Relaxed structures: CaMg2Sb2

Biaxial strain was applied to CaMg2Sb2 in the (0001) plane. Positive strain is tensile. The atoms and the rest of the lattice relaxed, so that the only stress is the imposed one.

CaMg2Sb2 (P-3m1), relaxed in PBEsol (VASP):
{"group": "P-3m1", "cell": {"a": 4.643, "c": 7.464}, "sites": [["Ca", "1a", 0, 0, 0], ["Mg", "2d", "1/3", "2/3", 0.6317], ["Sb", "2d", "1/3", "2/3", 0.2415]]}

CaMg2Sb2 (P-3m1), relaxed in LDA (GPAW):
{"group": "P-3m1", "cell": {"a": 4.578, "c": 7.352}, "sites": [["Ca", "1a", 0, 0, 0], ["Mg", "2d", "1/3", "2/3", 0.6322], ["Sb", "2d", "1/3", "2/3", 0.2412]]}

CaMg2Sb2 (P-3m1), +1% biaxial strain in the (0001) plane, relaxed in PBEsol (VASP):
{"group": "P-3m1", "cell": {"a": 4.689, "c": 7.414}, "sites": [["Ca", "1a", 0, 0, 0], ["Mg", "2d", "1/3", "2/3", 0.6334], ["Sb", "2d", "1/3", "2/3", 0.2412]]}

CaMg2Sb2 (P-3m1), +2% biaxial strain in the (0001) plane, relaxed in PBEsol (VASP):
{"group": "P-3m1", "cell": {"a": 4.736, "c": 7.364}, "sites": [["Ca", "1a", 0, 0, 0], ["Mg", "2d", "1/3", "2/3", 0.6352], ["Sb", "2d", "1/3", "2/3", 0.2409]]}

CaMg2Sb2 (P-3m1), +3% biaxial strain in the (0001) plane, relaxed in PBEsol (VASP):
{"group": "P-3m1", "cell": {"a": 4.782, "c": 7.314}, "sites": [["Ca", "1a", 0, 0, 0], ["Mg", "2d", "1/3", "2/3", 0.6369], ["Sb", "2d", "1/3", "2/3", 0.2406]]}

CaMg2Sb2 (P-3m1), +3% biaxial strain in the (0001) plane, relaxed in LDA (GPAW):
{"group": "P-3m1", "cell": {"a": 4.716, "c": 7.203}, "sites": [["Ca", "1a", 0, 0, 0], ["Mg", "2d", "1/3", "2/3", 0.6376], ["Sb", "2d", "1/3", "2/3", 0.2403]]}

CaMg2Sb2 (P-3m1), +3% biaxial strain in the (0001) plane, other dimensions held, relaxed in PBEsol (VASP):
{"group": "P-3m1", "cell": {"a": 4.782, "c": 7.464}, "sites": [["Ca", "1a", 0, 0, 0], ["Mg", "2d", "1/3", "2/3", 0.6346], ["Sb", "2d", "1/3", "2/3", 0.2428]]}
